Relaxed structures: Ba3SrPd4Te4

Biaxial strain was applied to Ba3SrPd4Te4 in the (010) plane. Positive strain is tensile. Indices refer to the conventional cell of the ordered crystal (C2). On the tetragonal axes of the simpler crystal in which Sr and Ba aren't told apart, (010) is of the type {001}. The atoms and the rest of the lattice relaxed, so that the only stress is the imposed one.

Ba3SrPd4Te4 (C2), relaxed in r2SCAN (VASP):
{"group": "C2", "cell": {"a": 6.533, "b": 16.319, "c": 6.534, "beta": 90.28}, "sites": [["Ba", "2b", 0, 0.5009, 0.5], ["Ba", "4c", 0.2486, 0.7507, 0.2511], ["Pd", "2a", 0, 0.5818, 0], ["Pd", "2b", 0, 0.082, 0.5], ["Pd", "4c", 0.2473, 0.8323, 0.7525], ["Sr", "2a", 0, 0.0004, 0], ["Te", "2a", 0, 0.4172, 0], ["Te", "2b", 0, 0.9173, 0.5], ["Te", "4c", 0.2461, 0.1651, 0.2457]]}

Ba3SrPd4Te4 (C2), -0.75% biaxial strain in the (010) plane, relaxed in r2SCAN (VASP):
{"group": "C2", "cell": {"a": 6.484, "b": 16.413, "c": 6.485, "beta": 90.27}, "sites": [["Ba", "2b", 0, 0.5016, 0.5], ["Ba", "4c", 0.2486, 0.7513, 0.2513], ["Pd", "2a", 0, 0.5811, 0], ["Pd", "2b", 0, 0.0813, 0.5], ["Pd", "4c", 0.2476, 0.8315, 0.7522], ["Sr", "2a", 0, 0.0009, 0], ["Te", "2a", 0, 0.4174, 0], ["Te", "2b", 0, 0.9175, 0.5], ["Te", "4c", 0.2461, 0.1652, 0.2457]]}

Ba3SrPd4Te4 (C2), -0.75% biaxial strain in the (010) plane, relaxed in PBEsol (GPAW):
{"group": "C2", "cell": {"a": 6.406, "b": 16.174, "c": 6.407, "beta": 90.24}, "sites": [["Ba", "2b", 0, 0.5013, 0.5], ["Ba", "4c", 0.2487, 0.751, 0.2515], ["Pd", "2a", 0, 0.5812, 0], ["Pd", "2b", 0, 0.0815, 0.5], ["Pd", "4c", 0.2476, 0.8318, 0.7524], ["Sr", "2a", 0, 0.0007, 0], ["Te", "2a", 0, 0.4172, 0], ["Te", "2b", 0, 0.9174, 0.5], ["Te", "4c", 0.2462, 0.1653, 0.2456]]}

Ba3SrPd4Te4 (C2), +0.75% biaxial strain in the (010) plane, relaxed in r2SCAN (VASP):
{"group": "C2", "cell": {"a": 6.582, "b": 16.227, "c": 6.583, "beta": 90.27}, "sites": [["Ba", "2b", 0, 0.5002, 0.5], ["Ba", "4c", 0.2486, 0.75, 0.2509], ["Pd", "2a", 0, 0.5825, 0], ["Pd", "2b", 0, 0.0828, 0.5], ["Pd", "4c", 0.247, 0.8332, 0.7527], ["Sr", "2a", 0, 0.9999, 0], ["Te", "2a", 0, 0.417, 0], ["Te", "2b", 0, 0.9171, 0.5], ["Te", "4c", 0.2461, 0.1649, 0.2458]]}

Ba3SrPd4Te4 (C2), +0.75% biaxial strain in the (010) plane, relaxed in PBEsol (GPAW):
{"group": "C2", "cell": {"a": 6.503, "b": 15.992, "c": 6.504, "beta": 90.24}, "sites": [["Ba", "2b", 0, 0.5, 0.5], ["Ba", "4c", 0.2487, 0.7499, 0.251], ["Pd", "2a", 0, 0.5826, 0], ["Pd", "2b", 0, 0.0829, 0.5], ["Pd", "4c", 0.2471, 0.8334, 0.7528], ["Sr", "2a", 0, 0.9998, 0], ["Te", "2a", 0, 0.4168, 0], ["Te", "2b", 0, 0.917, 0.5], ["Te", "4c", 0.2463, 0.1651, 0.2458]]}

Ba3SrPd4Te4 (C2), +1.5% biaxial strain in the (010) plane, relaxed in r2SCAN (VASP):
{"group": "C2", "cell": {"a": 6.631, "b": 16.138, "c": 6.632, "beta": 90.27}, "sites": [["Ba", "2b", 0, 0.4995, 0.5], ["Ba", "4c", 0.2486, 0.7493, 0.2506], ["Pd", "2a", 0, 0.5833, 0], ["Pd", "2b", 0, 0.0835, 0.5], ["Pd", "4c", 0.2467, 0.834, 0.753], ["Sr", "2a", 0, 0.9994, 0], ["Te", "2a", 0, 0.4167, 0], ["Te", "2b", 0, 0.9168, 0.5], ["Te", "4c", 0.2461, 0.1648, 0.2458]]}

Ba3SrPd4Te4 (C2), +1.5% biaxial strain in the (010) plane, relaxed in PBEsol (GPAW):
{"group": "C2", "cell": {"a": 6.551, "b": 15.905, "c": 6.552, "beta": 90.24}, "sites": [["Ba", "2b", 0, 0.4994, 0.5], ["Ba", "4c", 0.2487, 0.7493, 0.2508], ["Pd", "2a", 0, 0.5833, 0], ["Pd", "2b", 0, 0.0836, 0.5], ["Pd", "4c", 0.2469, 0.8341, 0.753], ["Sr", "2a", 0, 0.9993, 0], ["Te", "2a", 0, 0.4166, 0], ["Te", "2b", 0, 0.9167, 0.5], ["Te", "4c", 0.2463, 0.165, 0.2458]]}

Ba3SrPd4Te4 (C2), +1.5% biaxial strain in the (010) plane, other dimensions held, relaxed in r2SCAN (VASP):
{"group": "C2", "cell": {"a": 6.631, "b": 16.318, "c": 6.632, "beta": 90.27}, "sites": [["Ba", "2b", 0, 0.5001, 0.5], ["Ba", "4c", 0.2487, 0.7499, 0.2506], ["Pd", "2a", 0, 0.5826, 0], ["Pd", "2b", 0, 0.0828, 0.5], ["Pd", "4c", 0.247, 0.8333, 0.7527], ["Sr", "2a", 0, 0, 0], ["Te", "2a", 0, 0.4169, 0], ["Te", "2b", 0, 0.917, 0.5], ["Te", "4c", 0.2463, 0.1649, 0.246]]}

Ba3SrPd4Te4 (C2), +1.5% biaxial strain in the (010) plane, other dimensions held, relaxed in PBEsol (GPAW):
{"group": "C2", "cell": {"a": 6.551, "b": 16.082, "c": 6.552, "beta": 90.24}, "sites": [["Ba", "2b", 0, 0.4999, 0.5], ["Ba", "4c", 0.2487, 0.7498, 0.2507], ["Pd", "2a", 0, 0.5827, 0], ["Pd", "2b", 0, 0.0829, 0.5], ["Pd", "4c", 0.2472, 0.8335, 0.7527], ["Sr", "2a", 0, 0.9998, 0], ["Te", "2a", 0, 0.4167, 0], ["Te", "2b", 0, 0.9169, 0.5], ["Te", "4c", 0.2465, 0.165, 0.2461]]}
